Relaxed structures: PbSnTe2

In PbSnTe2, a fraction x of the Te atoms was replaced by Se. Every composition used one cell of 24 atoms with 12 of these sites, and the atoms and the lattice relaxed.

PbSnTe2 (C2/m), relaxed in PBEsol (VASP):
{"group": "C2/m", "cell": {"a": 7.794, "b": 4.507, "c": 22.062, "beta": 90.05}, "sites": [["Pb", "2a", 0, 0, 0], ["Pb", "4i", 0.1671, 0.5, 0.8291], ["Sn", "2c", 0, 0, 0.5], ["Sn", "4i", 0.1662, 0.5, 0.3377], ["Te", "4i", 0.0003, 0, 0.2573], ["Te", "4i", 0.1665, 0.5, 0.581], ["Te", "4i", 0.1668, 0.5, 0.0856]]}

PbSnSe2 (C2/m), relaxed in PBEsol (VASP):
{"group": "C2/m", "cell": {"a": 7.375, "b": 4.26, "c": 20.847, "beta": 90.02}, "sites": [["Pb", "2a", 0, 0, 0], ["Pb", "4i", 0.1668, 0.5, 0.829], ["Se", "4i", 0.0001, 0, 0.2577], ["Se", "4i", 0.1666, 0.5, 0.5808], ["Se", "4i", 0.1667, 0.5, 0.0858], ["Sn", "2c", 0, 0, 0.5], ["Sn", "4i", 0.1665, 0.5, 0.3378]]}
